Relaxed structures: TbNi2Ge2

Films of TbNi2Ge2 with (100) faces were cut to different thicknesses. Each has the bulk's composition, and bare surfaces. The in-plane lattice was held at the bulk's, and all atoms relaxed.

TbNi2Ge2 (I4/mmm), spin-polarized, relaxed in PBEsol:
{"group": "I4/mmm", "cell": {"a": 4.018, "c": 9.666}, "sites": [["Ge", "4e", 0, 0, 0.3714], ["Ni", "4d", 0, 0.5, 0.25], ["Tb", "2a", 0, 0, 0]]}

The (100) surface of TbNi2Ge2 (I4/mmm), 4.0 Å film, spin-polarized, relaxed in PBEsol:
10
Lattice="9.6654 0 0 0 4.0184 0 0 0 15.0089" pbc="T T F"
Ge 1.373 2.009 6.179
Ge 8.292 2.009 6.179
Ni 2.336 0 6.767
Ni 7.33 0 6.767
Tb 4.833 2.009 6.968
Tb 0 0 8.041
Ni 2.497 2.009 8.242
Ni 7.168 2.009 8.242
Ge 3.46 0 8.83
Ge 6.206 0 8.83

The (100) surface of TbNi2Ge2 (I4/mmm), 8.0 Å film, spin-polarized, relaxed in PBEsol:
20
Lattice="9.6654 0 0 0 4.0184 0 0 0 19.0268" pbc="T T F"
Ge 1.36 2.009 6.235
Ge 8.306 2.009 6.235
Ni 2.375 0 6.704
Ni 7.29 0 6.704
Tb 4.833 2.009 6.674
Tb 0 0 8.322
Ni 2.406 2.009 8.354
Ni 7.259 2.009 8.354
Ge 3.584 0 8.655
Ge 6.082 0 8.655
Ge 1.249 2.009 10.372
Ge 8.416 2.009 10.372
Ni 2.426 0 10.672
Ni 7.239 0 10.672
Tb 4.833 2.009 10.705
Ni 2.458 2.009 12.323
Ni 7.208 2.009 12.323
Tb 0 0 12.353
Ge 3.473 0 12.791
Ge 6.192 0 12.791
